Relaxed structures: CoNiCu4

One point defect at a time was put into CoNiCu4: Ni-on-Co antisite; Ni vacancy; Cu-on-Ni antisite. The perfect cell has 24 atoms. Its lattice was held, and the atoms relaxed.

CoNiCu4 (R-3m), spin-polarized, relaxed in PBE (VASP):
{"group": "R-3m", "cell": {"a": 3.9, "c": 19.113}, "sites": [["Co", "3a", 0, 0, 0], ["Cu", "6c", 0, 0, 0.1255], ["Cu", "6c", 0, 0, 0.3756], ["Ni", "3b", 0, 0, 0.5]]}

A neutral Ni-on-Co antisite in CoNiCu4 (R-3m), 24-atom cell, spin-polarized, relaxed in PBE (VASP):
{"group": "R-3m", "cell": {"a": 7.8, "c": 19.113}, "sites": [["Co", "9e", 0, 0.5, 0], ["Cu", "6c", 0, 0, 0.1251], ["Cu", "6c", 0, 0, 0.3756], ["Cu", "18h", 0.0003, 0.5001, 0.8744], ["Cu", "18h", 0.0013, 0.5006, 0.6246], ["Ni", "3a", 0, 0, 0], ["Ni", "3b", 0, 0, 0.5], ["Ni", "9d", 0, 0.5, 0.5]]}

A neutral Ni vacancy in CoNiCu4 (R-3m), 24-atom cell, spin-polarized, relaxed in PBE (VASP):
{"group": "R-3m", "cell": {"a": 7.8, "c": 19.113}, "sites": [["Co", "3a", 0, 0, 0], ["Co", "9e", 0, 0.5, 0], ["Cu", "6c", 0, 0, 0.1265], ["Cu", "6c", 0, 0, 0.3833], ["Cu", "18h", 0.0027, 0.5014, 0.3759], ["Cu", "18h", 0.0159, 0.5079, 0.1278], ["Ni", "9d", 0, 0.5, 0.5]]}

A neutral Cu-on-Ni antisite in CoNiCu4 (R-3m), 24-atom cell, spin-polarized, relaxed in PBE (VASP):
{"group": "R-3m", "cell": {"a": 7.8, "c": 19.113}, "sites": [["Co", "3a", 0, 0, 0], ["Co", "9e", 0, 0.5, 0], ["Cu", "3b", 0, 0, 0.5], ["Cu", "6c", 0, 0, 0.1256], ["Cu", "6c", 0, 0, 0.3742], ["Cu", "18h", 0.0006, 0.5003, 0.3756], ["Cu", "18h", 0.0039, 0.502, 0.8749], ["Ni", "9d", 0, 0.5, 0.5]]}
